Crystal record: Cd3PAs (Cmme)

This crystal was derived from Zn3PAs (Cmme; itself made from Zn3P2 by substitution) by replacing Zn by Cd.

VASP relaxed the cell in PBEsol, with PBE PAW potentials (P, As, Cd), a 450 eV cutoff, Gaussian smearing of 0.1 eV. A copy was also relaxed with the machine-learned potential PET-MAD-S 1.6.

Computing times, on virtual CPUs of a shared server
Method | k-points | One run
PBEsol (VASP) | 6×6×6 | 2.6 min on 2 CPUs
PET-MAD-S 1.6 | n/a | under 1 s on 1 CPU
One run is the wall time to compute the 10-atom cell from scratch, at fixed geometry with those k-points, plus any analysis of its bands, orbitals and charges, which differs between methods.

A machine-learned potential finds that this structure, once disturbed, distorts and gains at least 126 meV per atom. The density of states is a broadened average over interpolated bands, and can be 20% or more from the value at the Fermi level itself. The formation energy's elemental references include orthorhombic P.

The crystal is orthorhombic (Cmme). Its primitive cell in JSON:
{"lattice_angstrom": [[4.3058, -4.5042, 0.0], [4.3058, 4.5042, 0.0], [0.0, 0.0, 6.2681]], "species": ["P", "P", "Cd", "Cd", "Cd", "Cd", "Cd", "Cd", "As", "As"], "fractional": [[0.0, 0.0, 0.0], [0.5, 0.5, 0.0], [0.25, 0.25, 0.251], [0.75, 0.75, 0.251], [0.75, 0.75, 0.749], [0.25, 0.25, 0.749], [0.75, 0.25, 0.2214], [0.25, 0.75, 0.7786], [0.5, 0.0, 0.5], [0.0, 0.5, 0.5]]}

Method | Formation energy (eV/atom) | Volume per atom (Å³) | Bulk modulus (GPa) | Density of states at E_F (states/eV per atom)
PBEsol | 0.140 | 24.31 | n/a | 0.18
PET-MAD-S 1.6 | 0.028 | 24.75 | 57 | n/a

It has no band gap in PBEsol.

At 0 K, PET-MAD-S 1.6 finds it unstable, with imaginary vibration at the zone centre (down to 59i cm⁻¹). In PBEsol it is unstable against its elements.